Relaxed structures: NbRhSb

Films of NbRhSb with (110) faces were cut to different thicknesses. Each has the bulk's composition, and bare surfaces. The in-plane lattice was held at the bulk's, and all atoms relaxed.

NbRhSb (F-43m), spin-polarized, relaxed in r2SCAN:
{"group": "F-43m", "cell": {"a": 6.191}, "sites": [["Nb", "4a", 0, 0, 0], ["Rh", "4c", 0.25, 0.25, 0.25], ["Sb", "4b", 0, 0, 0.5]]}

NbRhSb (F-43m), spin-polarized, relaxed in PBEsol:
{"group": "F-43m", "cell": {"a": 6.143}, "sites": [["Nb", "4a", 0, 0, 0], ["Rh", "4c", 0.25, 0.25, 0.25], ["Sb", "4b", 0, 0, 0.5]]}

The (110) surface of NbRhSb (F-43m), 4.3 Å film, spin-polarized, relaxed in r2SCAN:
6
Lattice="6.191 0 0 0 4.3777 0 0 0 15.1716" pbc="T T F"
Sb 0.067 2.189 6.254
Rh 4.574 0 6.649
Nb 3.098 2.189 6.718
Nb 0.002 0 8.454
Rh 1.479 2.189 8.523
Sb 3.162 0 8.918

The (110) surface of NbRhSb (F-43m), 4.3 Å film, spin-polarized, relaxed in PBEsol:
6
Lattice="6.1446 0 0 0 4.3449 0 0 0 15.1716" pbc="T T F"
Sb 0.067 2.172 6.269
Rh 4.542 0 6.647
Nb 3.072 2.172 6.719
Nb 6.144 0 8.453
Rh 1.47 2.172 8.525
Sb 3.139 0 8.903

The (110) surface of NbRhSb (F-43m), 6.5 Å film, spin-polarized, relaxed in r2SCAN:
9
Lattice="6.191 0 0 0 4.3777 0 0 0 17.3432" pbc="T T F"
Sb 0.087 2.189 6.306
Nb 3.132 2.189 6.605
Rh 4.583 0 6.679
Sb 3.003 0 8.672
Nb 6.16 0 8.672
Rh 1.543 2.189 8.672
Rh 4.583 0 10.664
Nb 3.132 2.189 10.738
Sb 0.087 2.189 11.037

The (110) surface of NbRhSb (F-43m), 6.5 Å film, spin-polarized, relaxed in PBEsol:
9
Lattice="6.1446 0 0 0 4.3449 0 0 0 17.3432" pbc="T T F"
Sb 0.082 2.172 6.319
Nb 3.11 2.172 6.627
Rh 4.553 0 6.677
Sb 2.986 0 8.672
Nb 6.112 0 8.672
Rh 1.528 2.172 8.672
Rh 4.553 0 10.667
Nb 3.11 2.172 10.717
Sb 0.082 2.172 11.024

The (110) surface of NbRhSb (F-43m), 8.7 Å film, spin-polarized, relaxed in r2SCAN:
12
Lattice="6.191 0 0 0 4.3777 0 0 0 19.5148" pbc="T T F"
Sb 0.087 2.189 6.26
Nb 3.125 2.189 6.621
Rh 4.598 0 6.707
Nb 0.008 0 8.595
Sb 3.033 0 8.726
Rh 1.532 2.189 8.668
Rh 4.627 0 10.847
Sb 6.129 2.189 10.789
Nb 3.103 2.189 10.92
Rh 1.502 2.189 12.808
Nb 0.029 0 12.894
Sb 3.182 0 13.255

The (110) surface of NbRhSb (F-43m), 8.7 Å film, spin-polarized, relaxed in PBEsol:
12
Lattice="6.1446 0 0 0 4.3449 0 0 0 19.5148" pbc="T T F"
Sb 0.081 2.172 6.277
Nb 3.098 2.172 6.645
Rh 4.563 0 6.713
Nb 0.008 0 8.601
Sb 3.016 0 8.738
Rh 1.523 2.172 8.665
Sb 6.088 2.172 10.777
Rh 4.595 0 10.85
Nb 3.08 2.172 10.913
Rh 1.491 2.172 12.802
Nb 0.026 0 12.869
Sb 3.154 0 13.238

The (110) surface of NbRhSb (F-43m), 10.9 Å film, spin-polarized, relaxed in r2SCAN:
15
Lattice="6.191 0 0 0 4.3777 0 0 0 21.6865" pbc="T T F"
Sb 0.12 2.189 6.275
Nb 3.162 2.189 6.587
Rh 4.64 0 6.702
Nb 6.19 0 8.613
Sb 3.032 0 8.666
Rh 1.524 2.189 8.724
Rh 4.57 0 10.843
Nb 3.054 2.189 10.843
Sb 6.115 2.189 10.843
Sb 3.032 0 13.02
Rh 1.524 2.189 12.962
Nb 6.19 0 13.074
Rh 4.64 0 14.984
Nb 3.162 2.189 15.1
Sb 0.12 2.189 15.412

The (110) surface of NbRhSb (F-43m), 10.9 Å film, spin-polarized, relaxed in PBEsol:
15
Lattice="6.1446 0 0 0 4.3449 0 0 0 21.6865" pbc="T T F"
Sb 0.098 2.172 6.287
Nb 3.108 2.172 6.649
Rh 4.583 0 6.714
Nb 0.005 0 8.615
Sb 3.018 0 8.704
Rh 1.523 2.172 8.701
Rh 4.57 0 10.843
Nb 3.063 2.172 10.843
Sb 6.1 2.172 10.843
Sb 3.018 0 12.983
Rh 1.523 2.172 12.986
Nb 0.005 0 13.071
Rh 4.583 0 14.972
Nb 3.108 2.172 15.038
Sb 0.098 2.172 15.4
